Relaxed structures: KNaNb2O6

In KNaNb2O6, every O atom was replaced by S or Se. Each began in the structure of KNaNb2O6, and the atoms and the lattice relaxed within its symmetry.

KNaNb2O6 (Pmm2), relaxed in SCAN (VASP):
{"group": "Pmm2", "cell": {"a": 3.967, "b": 5.692, "c": 5.736}, "sites": [["K", "1c", 0.5, 0, 0.5161], ["Na", "1d", 0.5, 0.5, 0.972], ["Nb", "1a", 0, 0, 0.0037], ["Nb", "1b", 0, 0.5, 0.5001], ["O", "1c", 0.5, 0, 0.0367], ["O", "1d", 0.5, 0.5, 0.5469], ["O", "2g", 0, 0.2506, 0.283], ["O", "2g", 0, 0.2529, 0.7873]]}

KNaNb2S6 (Pmm2), unstable to distortion according to a learned potential, relaxed in SCAN (VASP) (doubtful: it relaxed to a cell whose proportions differ from the given one's by over 8%):
{"group": "Pmm2", "cell": {"a": 4.514, "b": 7.142, "c": 7.605}, "sites": [["K", "1c", 0.5, 0, 0.5217], ["Na", "1d", 0.5, 0.5, 0.9606], ["Nb", "1a", 0, 0, 0.9706], ["Nb", "1b", 0, 0.5, 0.4591], ["S", "1c", 0.5, 0, 0.0848], ["S", "1d", 0.5, 0.5, 0.5787], ["S", "2g", 0, 0.2473, 0.7898], ["S", "2g", 0, 0.2544, 0.2805]]}
